Relaxed structures: MnCoPtZn

In MnCoPtZn, one Co atom in 8 was replaced by Ni, Ga or Au. All runs used one cell of 32 atoms, in which the atoms and the lattice relaxed.

Ni substituting for Co in MnCoPtZn (F-43m), 1 in 8, spin-polarized, relaxed in r2SCAN:
{"group": "F-43m", "cell": {"a": 11.933}, "sites": [["Co", "4c", 0.25, 0.25, 0.25], ["Co", "24f", 0, 0, 0.2497], ["Mn", "16e", 0.1245, 0.1245, 0.6245], ["Mn", "16e", 0.1246, 0.1246, 0.1246], ["Ni", "4d", 0.25, 0.25, 0.75], ["Pt", "4a", 0, 0, 0], ["Pt", "4b", 0, 0, 0.5], ["Pt", "24g", 0.0003, 0.25, 0.75], ["Zn", "16e", 0.1248, 0.1248, 0.3752], ["Zn", "16e", 0.1249, 0.1249, 0.8751]]}

Ni substituting for Co in MnCoPtZn (F-43m), 1 in 8, spin-polarized, relaxed in PBEsol:
{"group": "F-43m", "cell": {"a": 11.76}, "sites": [["Co", "4c", 0.25, 0.25, 0.25], ["Co", "24f", 0, 0, 0.25], ["Mn", "16e", 0.1243, 0.1243, 0.6243], ["Mn", "16e", 0.1247, 0.1247, 0.1247], ["Ni", "4d", 0.25, 0.25, 0.75], ["Pt", "4a", 0, 0, 0], ["Pt", "4b", 0, 0, 0.5], ["Pt", "24g", 0, 0.25, 0.25], ["Zn", "16e", 0.1249, 0.1249, 0.8751], ["Zn", "16e", 0.1249, 0.1249, 0.3751]]}

Ga substituting for Co in MnCoPtZn (F-43m), 1 in 8, spin-polarized, relaxed in r2SCAN:
{"group": "F-43m", "cell": {"a": 11.987}, "sites": [["Co", "4c", 0.25, 0.25, 0.25], ["Co", "24f", 0, 0, 0.2503], ["Ga", "4d", 0.25, 0.25, 0.75], ["Mn", "16e", 0.122, 0.122, 0.622], ["Mn", "16e", 0.1242, 0.1242, 0.1242], ["Pt", "4a", 0, 0, 0], ["Pt", "4b", 0, 0, 0.5], ["Pt", "24g", 0.0005, 0.25, 0.75], ["Zn", "16e", 0.122, 0.122, 0.878], ["Zn", "16e", 0.1247, 0.1247, 0.3753]]}

Ga substituting for Co in MnCoPtZn (F-43m), 1 in 8, spin-polarized, relaxed in PBEsol:
{"group": "F-43m", "cell": {"a": 11.809}, "sites": [["Co", "4c", 0.25, 0.25, 0.25], ["Co", "24f", 0, 0, 0.2509], ["Ga", "4d", 0.25, 0.25, 0.75], ["Mn", "16e", 0.1229, 0.1229, 0.6229], ["Mn", "16e", 0.1251, 0.1251, 0.1251], ["Pt", "4a", 0, 0, 0], ["Pt", "4b", 0, 0, 0.5], ["Pt", "24g", 0.0001, 0.25, 0.75], ["Zn", "16e", 0.1222, 0.1222, 0.8778], ["Zn", "16e", 0.1252, 0.1252, 0.3748]]}

Au substituting for Co in MnCoPtZn (F-43m), 1 in 8, spin-polarized, relaxed in r2SCAN:
{"group": "F-43m", "cell": {"a": 12.01}, "sites": [["Au", "4d", 0.25, 0.25, 0.75], ["Co", "4c", 0.25, 0.25, 0.25], ["Co", "24f", 0, 0, 0.2499], ["Mn", "16e", 0.1215, 0.1215, 0.6215], ["Mn", "16e", 0.1243, 0.1243, 0.1243], ["Pt", "4a", 0, 0, 0], ["Pt", "4b", 0, 0, 0.5], ["Pt", "24g", 0.0011, 0.25, 0.25], ["Zn", "16e", 0.1219, 0.1219, 0.8781], ["Zn", "16e", 0.1246, 0.1246, 0.3754]]}

Au substituting for Co in MnCoPtZn (F-43m), 1 in 8, spin-polarized, relaxed in PBEsol:
{"group": "F-43m", "cell": {"a": 11.835}, "sites": [["Au", "4d", 0.25, 0.25, 0.75], ["Co", "4c", 0.25, 0.25, 0.25], ["Co", "24f", 0, 0, 0.2505], ["Mn", "16e", 0.1214, 0.1214, 0.6214], ["Mn", "16e", 0.1246, 0.1246, 0.1246], ["Pt", "4a", 0, 0, 0], ["Pt", "4b", 0, 0, 0.5], ["Pt", "24g", 0.0013, 0.25, 0.25], ["Zn", "16e", 0.1219, 0.1219, 0.8781], ["Zn", "16e", 0.125, 0.125, 0.375]]}
